Relaxed structures: NiLi6

In NiLi6, a fraction x of the Ni atoms was replaced by Pt. Every composition used one cell of 14 atoms with 2 of these sites, and the atoms and the lattice relaxed.

NiLi6 (C2/m), relaxed in PBEsol (VASP):
{"group": "C2/m", "cell": {"a": 7.665, "b": 4.432, "c": 6.947, "beta": 111.7}, "sites": [["Li", "4i", 0.0806, 0.5, 0.7412], ["Li", "4i", 0.1325, 0, 0.3979], ["Li", "4i", 0.2094, 0.5, 0.1289], ["Ni", "2a", 0, 0, 0]]}

PtLi6 (C2/m), relaxed in PBEsol (VASP):
{"group": "C2/m", "cell": {"a": 7.585, "b": 4.397, "c": 7.015, "beta": 111.27}, "sites": [["Li", "4i", 0.0858, 0.5, 0.7567], ["Li", "4i", 0.132, 0, 0.3963], ["Li", "4i", 0.2103, 0.5, 0.1311], ["Pt", "2a", 0, 0, 0]]}
